Relaxed structures: Sc4RuCu2Ga

Films of Sc4RuCu2Ga with (10-10) faces were cut to different thicknesses. Each has the bulk's composition, and bare surfaces. Indices refer to the conventional cell of the ordered crystal (R-3m). On the cubic axes of the simpler crystal in which Ga and Ru aren't told apart, (10-10) is of the type {211}. The in-plane lattice was held at the bulk's, and all atoms relaxed.

The (10-10) surface of Sc4RuCu2Ga (R-3m), 3.9 Å film, relaxed in r2SCAN:
24
Lattice="22.6164 0 0 0 4.5962 0 0 0 15.6325" pbc="T T F"
Sc 21.597 2.298 6.104
Sc 15.726 2.298 6.387
Cu 2.129 2.298 6.556
Sc 4.9 2.298 6.593
Ga 18.823 2.298 6.626
Sc 9.912 2.298 6.705
Cu 13.199 2.298 7.055
Cu 20.475 0 7.263
Ru 7.538 2.298 7.402
Sc 0.865 0 7.492
Ga 3.769 0 7.816
Ru 15.078 0 7.816
Sc 17.759 0 7.781
Sc 12.396 0 7.851
Sc 6.674 0 8.141
Ru 0 2.298 8.231
Cu 9.681 0 8.369
Cu 16.957 2.298 8.578
Sc 20.243 2.298 8.927
Sc 2.639 2.298 9.04
Ga 11.332 2.298 9.007
Cu 5.41 2.298 9.076
Sc 14.429 2.298 9.246
Sc 8.558 2.298 9.528

The (10-10) surface of Sc4RuCu2Ga (R-3m), 3.9 Å film, relaxed in PBEsol:
24
Lattice="22.396 0 0 0 4.5594 0 0 0 15.6325" pbc="T T F"
Sc 21.437 2.28 6.156
Sc 15.578 2.28 6.392
Cu 2.103 2.28 6.6
Sc 4.845 2.28 6.565
Ga 18.656 2.28 6.613
Sc 9.856 2.28 6.703
Cu 13.062 2.28 7.045
Cu 20.29 0 7.273
Ru 7.476 2.28 7.316
Sc 0.859 0 7.532
Ga 3.733 0 7.816
Ru 14.931 0 7.816
Sc 17.58 0 7.772
Sc 12.281 0 7.86
Sc 6.606 0 8.1
Ru 22.386 2.28 8.316
Cu 9.571 0 8.359
Cu 16.799 2.28 8.588
Sc 20.005 2.28 8.93
Cu 5.362 2.28 9.033
Ga 11.206 2.28 9.02
Sc 2.621 2.28 9.068
Sc 14.284 2.28 9.24
Sc 8.424 2.28 9.477

The (10-10) surface of Sc4RuCu2Ga (R-3m), 5.3 Å film, relaxed in r2SCAN:
32
Lattice="22.6164 0 0 0 4.5962 0 0 0 16.9487" pbc="T T F"
Sc 4.977 2.298 6.301
Sc 21.502 2.298 6.501
Ga 18.721 2.298 6.649
Cu 2.136 2.298 6.684
Sc 10.118 2.298 6.689
Sc 15.71 2.298 6.724
Ru 7.527 2.298 6.761
Cu 13.038 2.298 7.008
Ga 3.839 0 7.466
Sc 0.937 0 7.559
Sc 6.839 0 7.626
Sc 17.77 0 7.722
Sc 12.248 0 7.822
Cu 20.671 0 7.836
Cu 9.52 0 8.069
Ru 15.07 0 8.176
Ru 0.007 2.298 8.773
Cu 5.557 2.298 8.88
Sc 2.83 2.298 9.127
Cu 17.023 2.298 9.113
Sc 19.924 2.298 9.227
Sc 8.239 2.298 9.323
Sc 14.14 2.298 9.39
Ga 11.239 2.298 9.482
Cu 2.04 0 9.94
Ru 7.551 0 10.188
Sc 21.984 0 10.225
Sc 4.959 0 10.259
Cu 12.942 0 10.264
Ga 18.973 0 10.3
Sc 16.192 0 10.447
Sc 10.101 0 10.647

The (10-10) surface of Sc4RuCu2Ga (R-3m), 5.3 Å film, relaxed in PBEsol:
32
Lattice="22.396 0 0 0 4.5594 0 0 0 16.9487" pbc="T T F"
Sc 4.91 2.28 6.322
Sc 21.359 2.28 6.52
Cu 2.109 2.28 6.706
Sc 10.004 2.28 6.659
Sc 15.568 2.28 6.731
Ga 18.593 2.28 6.692
Ru 7.496 2.28 6.789
Cu 12.916 2.28 6.99
Ga 3.808 0 7.503
Sc 0.937 0 7.587
Sc 6.744 0 7.649
Sc 17.565 0 7.722
Sc 12.115 0 7.82
Cu 20.417 0 7.807
Cu 9.414 0 8.06
Ru 14.91 0 8.143
Ru 0.021 2.28 8.806
Cu 5.517 2.28 8.888
Sc 2.816 2.28 9.129
Cu 16.91 2.28 9.142
Sc 19.761 2.28 9.227
Sc 8.186 2.28 9.3
Ga 11.122 2.28 9.446
Sc 13.994 2.28 9.361
Cu 2.015 0 9.959
Ru 7.434 0 10.16
Cu 12.822 0 10.243
Sc 21.759 0 10.217
Sc 4.927 0 10.289
Ga 18.733 0 10.257
Sc 15.967 0 10.429
Sc 10.02 0 10.627

The (10-10) surface of Sc4RuCu2Ga (R-3m), 6.6 Å film, relaxed in r2SCAN:
40
Lattice="22.6164 0 0 0 4.5962 0 0 0 18.2649" pbc="T T F"
Sc 15.826 2.298 6.396
Sc 4.971 2.298 6.472
Sc 10.097 2.298 6.551
Ga 18.788 2.298 6.589
Sc 21.667 2.298 6.649
Cu 13.093 2.298 6.667
Cu 2.003 2.298 6.773
Ru 7.434 2.298 6.902
Ga 3.774 0 7.547
Sc 12.302 0 7.637
Ru 15.065 0 7.723
Sc 17.713 0 7.735
Cu 20.545 0 7.664
Sc 6.729 0 7.832
Sc 0.929 0 7.92
Cu 9.572 0 8.021
Sc 14.205 2.298 9.037
Cu 16.902 2.298 8.976
Ru 0 2.298 9.132
Sc 2.843 2.298 9.122
Ga 11.308 2.298 9.132
Sc 19.774 2.298 9.143
Sc 8.411 2.298 9.228
Cu 5.715 2.298 9.289
Cu 13.044 0 10.244
Sc 21.688 0 10.344
Sc 15.887 0 10.433
Sc 4.903 0 10.53
Ru 7.551 0 10.541
Cu 2.071 0 10.601
Sc 10.314 0 10.628
Ga 18.843 0 10.718
Ru 15.182 2.298 11.363
Cu 20.613 2.298 11.492
Sc 0.95 2.298 11.615
Cu 9.523 2.298 11.598
Ga 3.828 2.298 11.676
Sc 12.52 2.298 11.714
Sc 17.646 2.298 11.792
Sc 6.791 2.298 11.869

The (10-10) surface of Sc4RuCu2Ga (R-3m), 6.6 Å film, relaxed in PBEsol:
40
Lattice="22.396 0 0 0 4.5594 0 0 0 18.2649" pbc="T T F"
Sc 15.67 2.28 6.421
Sc 4.906 2.28 6.49
Sc 9.986 2.28 6.561
Ga 18.616 2.28 6.596
Cu 12.961 2.28 6.684
Sc 21.484 2.28 6.656
Cu 1.99 2.28 6.788
Ru 7.382 2.28 6.923
Ga 3.759 0 7.613
Sc 12.177 0 7.657
Ru 14.913 0 7.733
Sc 17.533 0 7.738
Cu 20.332 0 7.66
Sc 6.661 0 7.844
Sc 0.919 0 7.927
Cu 9.467 0 8.031
Sc 14.065 2.28 9.036
Cu 16.766 2.28 9.004
Ru 0 2.28 9.132
Sc 2.794 2.28 9.139
Ga 11.198 2.28 9.132
Sc 19.602 2.28 9.126
Sc 8.331 2.28 9.229
Cu 5.63 2.28 9.261
Cu 12.929 0 10.234
Sc 21.477 0 10.338
Sc 15.735 0 10.421
Sc 4.863 0 10.527
Ru 7.483 0 10.532
Cu 2.064 0 10.605
Sc 10.219 0 10.608
Ga 18.637 0 10.651
Ru 15.014 2.28 11.342
Cu 20.406 2.28 11.477
Sc 0.913 2.28 11.609
Cu 9.435 2.28 11.581
Ga 3.78 2.28 11.669
Sc 12.41 2.28 11.704
Sc 6.726 2.28 11.844
Sc 17.49 2.28 11.775
